CsYTe2 (R-3m)

This crystal was derived from KYTe2 (R-3m) by replacing K by Cs.

Method
Quantum ESPRESSO relaxed the cell in PBEsol, with GBRV 1.5 ultrasoft PBEsol pseudopotentials, cutoffs of 45 Ry for the orbitals and 360 Ry for the density, and Gaussian smearing of 0.02 eV. That geometry also served for the hybrid PBE0@PBE (GPAW). A copy was also relaxed with the machine-learned potential PET-OMAD-S.

Computing times, on virtual CPUs of a shared Intel Xeon server
Method | k-points | One run
PBEsol (Quantum ESPRESSO) | 8×8×8 | not given
r2SCAN (GPAW) | 8×8×8 | 18 min on 2 CPUs
PBE0@PBE (GPAW) | 4×4×4 | 5.6 min on 2 CPUs
PET-OMAD-S | n/a | under 1 s on 1 CPU
One run is the wall time to compute the 4-atom cell from scratch, at fixed geometry with those k-points, plus any analysis of its bands, orbitals and charges, which differs between methods.

Spin-orbit coupling is left out of the properties listed below, though the crystal holds Te. The thermal expansion is from quasi-harmonic theory to first order, for the perfect crystal. Against 85 measured crystals, PBEsol's mean coefficient was typically 8% off in insulators and 12% in metals, mostly too low, and one time in ten a quarter off or more. The phonons were computed in supercells, with k-meshes of their own. The learned potential's expansion is only a rough guide: typically 10% off PBEsol's, and at times a third or more.

Properties
Property | Method and value
Band gap (eV) | PBEsol gives 1.08, PBE0@PBE gives 2.60
Formation energy (eV/atom) | PBEsol gives −1.404, PET-OMAD-S gives −1.410
Volume per atom (Å³) | PBEsol gives 37.75, PET-OMAD-S gives 37.70
Mean linear thermal expansion coefficient at 300 K (10⁻⁶/K) | PBEsol gives 16.2, PET-OMAD-S gives 17.1

In PBEsol the gap is indirect; the valence edge is mainly Te p; the conduction edge is mainly Y d.

Stability
At 0 K, PBEsol finds no imaginary vibration at the zone centre.

Structure
The crystal is trigonal (R-3m). Its primitive cell in fractional coordinates:
a, b, c = 4.461, 4.461, 9.134 Å; α, β, γ = 90°, 104.13°, 120°
Cs 0 0.5 0.5
Y 0 0 0
Te 0.5384 0.2692 0.8076
Te 0.4616 0.7308 0.1924